Relaxed structures: In3Ga2Al3P8

In In3Ga2Al3P8, one Ga atom in 4 (site 1 of 2) was replaced by Ru or Hg. All runs used one cell of 32 atoms, in which the atoms and the lattice relaxed.

In3Ga2Al3P8 (Cm), relaxed in r2SCAN:
{"group": "Cm", "cell": {"a": 26.067, "b": 3.976, "c": 6.908, "beta": 95.05}, "sites": [["Al", "2a", 0.2494, 0, 0.7534], ["Al", "2a", 0.372, 0.5, 0.63], ["Al", "2a", 0.3783, 0, 0.119], ["Ga", "2a", 0.0007, 0, 0.9966], ["Ga", "2a", 0.1251, 0.5, 0.8767], ["In", "2a", 0.1248, 0, 0.3775], ["In", "2a", 0.2543, 0.5, 0.2483], ["In", "2a", 0.4956, 0, 0.5039], ["P", "2a", 0.0279, 0, 0.3296], ["P", "2a", 0.0331, 0.5, 0.8563], ["P", "2a", 0.1573, 0.5, 0.2041], ["P", "2a", 0.1573, 0, 0.7357], ["P", "2a", 0.2803, 0.5, 0.6116], ["P", "2a", 0.2878, 0, 0.075], ["P", "2a", 0.3976, 0, 0.4675], ["P", "2a", 0.4086, 0.5, 0.965]]}

In3Ga2Al3P8 (Cm), relaxed in r2SCAN+D3(BJ):
{"group": "Cm", "cell": {"a": 25.952, "b": 3.959, "c": 6.878, "beta": 95.05}, "sites": [["Al", "2a", 0.2493, 0, 0.7533], ["Al", "2a", 0.3719, 0.5, 0.6302], ["Al", "2a", 0.3785, 0, 0.1189], ["Ga", "2a", 0.0008, 0, 0.9964], ["Ga", "2a", 0.125, 0.5, 0.8766], ["In", "2a", 0.1248, 0, 0.3778], ["In", "2a", 0.2544, 0.5, 0.2483], ["In", "2a", 0.4955, 0, 0.5041], ["P", "2a", 0.0278, 0, 0.3296], ["P", "2a", 0.0332, 0.5, 0.8564], ["P", "2a", 0.1572, 0, 0.7359], ["P", "2a", 0.1573, 0.5, 0.204], ["P", "2a", 0.2802, 0.5, 0.6117], ["P", "2a", 0.2879, 0, 0.0747], ["P", "2a", 0.3974, 0, 0.4674], ["P", "2a", 0.4087, 0.5, 0.9648]]}

In3Ga2Al3P8 (started in Cm), relaxed in HSE06:
32
Lattice="0.0004 7.9521 0.0003 0.6079 3.9758 -6.8784 -13.0413 -1.9887 0.0022" pbc="T T T"
P -4.979 5.964 -6.358
P -4.979 9.94 -6.358
Al -2.644 5.964 -6.059
Al -2.644 9.94 -6.059
P -8.454 3.975 -5.468
P -8.454 7.951 -5.468
In -5.953 3.976 -5.168
In -5.952 7.952 -5.168
P -11.904 1.987 -4.604
P -11.904 5.963 -4.604
In -9.405 1.987 -4.281
In -9.405 5.963 -4.281
P -2.343 1.988 -3.662
P -2.343 5.964 -3.662
In 0.186 1.988 -3.415
In 0.186 5.964 -3.415
P -5.491 3.976 -2.672
P -5.491 7.952 -2.672
Al -3.113 3.976 -2.545
Al -3.113 7.952 -2.544
P -8.774 1.987 -1.822
P -8.774 5.963 -1.822
Al -6.382 1.988 -1.696
Al -6.382 5.964 -1.695
P -12.093 0 -0.99
P -12.092 3.976 -0.99
Ga -9.702 -0.001 -0.848
Ga -9.701 3.976 -0.848
P -2.369 0 -0.239
P -2.369 3.976 -0.239
Ga -13.023 1.987 -0.02
Ga -13.023 5.964 -0.02

Ru substituting for Ga (site 1 of 2) in In3Ga2Al3P8 (Cm), 1 in 4, spin-polarized, relaxed in r2SCAN:
32
Lattice="-0.0011 7.9936 0.0048 0.5908 3.9926 -6.8427 -12.941 -1.9967 -0.0212" pbc="T T T"
P -4.938 5.981 -6.344
P -4.927 10.003 -6.332
Al -2.595 5.983 -6.041
Al -2.587 10.001 -6.034
P -8.408 4.005 -5.449
P -8.385 7.984 -5.447
In -5.91 3.994 -5.151
In -5.876 7.992 -5.151
P -11.878 2 -4.762
P -11.837 5.999 -4.587
In -9.363 1.993 -4.31
In -9.346 5.999 -4.258
P -2.343 2.002 -3.645
P -2.346 5.991 -3.646
In 0.181 2.014 -3.389
In 0.181 5.979 -3.392
P -5.476 3.997 -2.655
P -5.448 7.994 -2.647
Al -3.099 3.996 -2.534
Al -3.06 7.993 -2.519
P -8.766 1.994 -1.834
P -8.733 5.998 -1.797
Al -6.359 1.994 -1.704
Al -6.345 5.999 -1.688
P -12.057 4.001 -0.952
P -12.065 -0.016 -0.941
Ga -9.662 -0.004 -0.842
Ga -9.652 3.998 -0.841
P -2.214 0.003 -0.229
P -2.353 3.999 -0.239
Ru -12.847 5.987 -0.118
Ga -12.931 1.998 -0.029

Ru substituting for Ga (site 1 of 2) in In3Ga2Al3P8 (Cm), 1 in 4, spin-polarized, relaxed in PBEsol:
32
Lattice="-0.0004 7.97 0.0032 0.5884 3.9822 -6.8219 -12.8844 -1.9919 -0.0211" pbc="T T T"
P -4.915 5.963 -6.328
P -4.901 9.975 -6.316
Al -2.572 5.963 -6.026
Al -2.563 9.972 -6.019
P -8.37 3.994 -5.432
P -8.343 7.96 -5.432
In -5.881 3.982 -5.137
In -5.841 7.97 -5.138
P -11.827 1.992 -4.751
P -11.787 5.98 -4.575
In -9.32 1.987 -4.3
In -9.306 5.982 -4.246
P -2.334 1.995 -3.634
P -2.337 5.973 -3.636
In 0.182 2.008 -3.373
In 0.183 5.961 -3.376
P -5.458 3.983 -2.65
P -5.427 7.971 -2.643
Al -3.084 3.983 -2.526
Al -3.042 7.969 -2.507
P -8.744 1.989 -1.829
P -8.702 5.981 -1.794
Al -6.343 1.988 -1.702
Al -6.323 5.981 -1.688
P -12.017 -0.032 -0.933
P -12.012 4.011 -0.939
Ga -9.625 -0.006 -0.841
Ga -9.616 3.991 -0.84
P -2.19 0.001 -0.227
P -2.336 3.985 -0.241
Ru -12.792 5.973 -0.111
Ga -12.865 1.992 -0.037

Ru substituting for Ga (site 1 of 2) in In3Ga2Al3P8 (Cm), 1 in 4, spin-polarized, relaxed in r2SCAN+D3(BJ):
32
Lattice="-0.0006 7.9585 0.0081 0.5877 3.9722 -6.811 -12.8831 -1.9888 -0.0233" pbc="T T T"
P -4.914 5.952 -6.317
P -4.901 9.957 -6.303
Al -2.58 5.952 -6.013
Al -2.571 9.955 -6.004
P -8.369 3.986 -5.424
P -8.346 7.948 -5.423
In -5.881 3.974 -5.126
In -5.847 7.954 -5.126
P -11.828 1.993 -4.739
P -11.786 5.973 -4.563
In -9.324 1.983 -4.292
In -9.305 5.971 -4.236
P -2.336 1.992 -3.629
P -2.34 5.963 -3.628
In 0.177 2.007 -3.368
In 0.177 5.952 -3.373
P -5.454 3.978 -2.641
P -5.425 7.958 -2.633
Al -3.086 3.976 -2.52
Al -3.048 7.957 -2.503
P -8.728 1.983 -1.826
P -8.696 5.971 -1.786
Al -6.333 1.984 -1.698
Al -6.319 5.972 -1.68
P -11.998 3.974 -0.953
P -12.009 -0.017 -0.934
Ga -9.619 -0.004 -0.84
Ga -9.608 3.978 -0.839
P -2.203 0.003 -0.23
P -2.341 3.981 -0.236
Ru -12.786 5.954 -0.119
Ga -12.872 1.988 -0.028

Hg substituting for Ga (site 1 of 2) in In3Ga2Al3P8 (Cm), 1 in 4, spin-polarized, relaxed in r2SCAN:
32
Lattice="0.001 7.9896 0.0018 0.6002 3.9933 -6.8654 -13.1594 -1.9991 -0.0237" pbc="T T T"
P -5.044 6.011 -6.337
P -5.064 9.964 -6.345
Al -2.706 5.997 -6.052
Al -2.718 9.977 -6.056
P -8.527 3.998 -5.474
P -8.573 7.984 -5.477
In -6.009 3.996 -5.173
In -6.074 7.985 -5.173
P -12.021 5.987 -4.619
P -11.964 1.997 -4.534
In -9.475 2.003 -4.268
In -9.513 5.983 -4.287
P -2.373 1.991 -3.656
P -2.366 5.995 -3.654
In 0.165 1.993 -3.402
In 0.163 5.994 -3.4
P -5.521 4.001 -2.674
P -5.563 7.981 -2.69
Al -3.133 3.997 -2.543
Al -3.185 7.984 -2.548
P -8.772 2 -1.825
P -8.851 5.988 -1.827
Al -6.393 2 -1.701
Al -6.445 5.987 -1.703
P -12.115 0.096 -1.041
P -12.124 3.897 -1.043
Ga -9.751 0.025 -0.875
Ga -9.765 3.968 -0.881
P -2.555 -0.002 -0.247
P -2.377 3.994 -0.238
Ga -13.134 1.996 -0.058
Hg -0.046 7.992 -0.101

Hg substituting for Ga (site 1 of 2) in In3Ga2Al3P8 (Cm), 1 in 4, spin-polarized, relaxed in PBEsol:
32
Lattice="0.0013 7.9735 0.0017 0.5942 3.9853 -6.8325 -13.1072 -1.9954 -0.0308" pbc="T T T"
P -5.025 5.999 -6.309
P -5.044 9.944 -6.318
Al -2.689 5.986 -6.026
Al -2.702 9.955 -6.029
P -8.493 3.989 -5.451
P -8.543 7.968 -5.454
In -5.983 3.987 -5.156
In -6.052 7.969 -5.156
P -11.973 5.975 -4.602
P -11.92 1.993 -4.523
In -9.44 2 -4.252
In -9.476 5.97 -4.272
P -2.365 1.987 -3.637
P -2.358 5.983 -3.636
In 0.163 1.989 -3.384
In 0.161 5.982 -3.383
P -5.504 3.994 -2.668
P -5.546 7.963 -2.684
Al -3.122 3.988 -2.53
Al -3.172 7.968 -2.536
P -8.746 1.995 -1.818
P -8.826 5.976 -1.822
Al -6.373 1.995 -1.7
Al -6.427 5.975 -1.702
P -12.075 0.085 -1.036
P -12.084 3.898 -1.039
Ga -9.72 0.023 -0.879
Ga -9.734 3.961 -0.886
P -2.532 -0.003 -0.244
P -2.361 3.986 -0.236
Ga -13.077 1.991 -0.071
Hg -0.039 7.975 -0.097

Hg substituting for Ga (site 1 of 2) in In3Ga2Al3P8 (Cm), 1 in 4, spin-polarized, relaxed in r2SCAN+D3(BJ):
32
Lattice="0.0005 7.9463 -0.0001 0.5997 3.9733 -6.8406 -13.1021 -1.9874 -0.0187" pbc="T T T"
P -5.018 5.981 -6.315
P -5.037 9.911 -6.323
Al -2.689 5.967 -6.029
Al -2.702 9.923 -6.033
P -8.486 3.977 -5.452
P -8.536 7.942 -5.456
In -5.979 3.976 -5.152
In -6.047 7.943 -5.152
P -11.969 5.957 -4.599
P -11.914 1.988 -4.518
In -9.472 5.952 -4.266
In -9.435 1.995 -4.247
P -2.364 1.981 -3.641
P -2.358 5.963 -3.641
In 0.163 1.986 -3.386
In 0.16 5.961 -3.386
P -5.497 3.981 -2.663
P -5.54 7.938 -2.68
Al -3.12 3.976 -2.532
Al -3.172 7.942 -2.538
P -8.733 1.99 -1.815
P -8.813 5.956 -1.818
Al -6.365 1.99 -1.694
Al -6.418 5.955 -1.696
P -12.06 0.097 -1.035
P -12.069 3.875 -1.038
Ga -9.707 0.026 -0.869
Ga -9.721 3.947 -0.876
P -2.543 -0.002 -0.246
P -2.364 3.973 -0.237
Ga -13.078 1.986 -0.052
Hg -0.046 7.949 -0.106
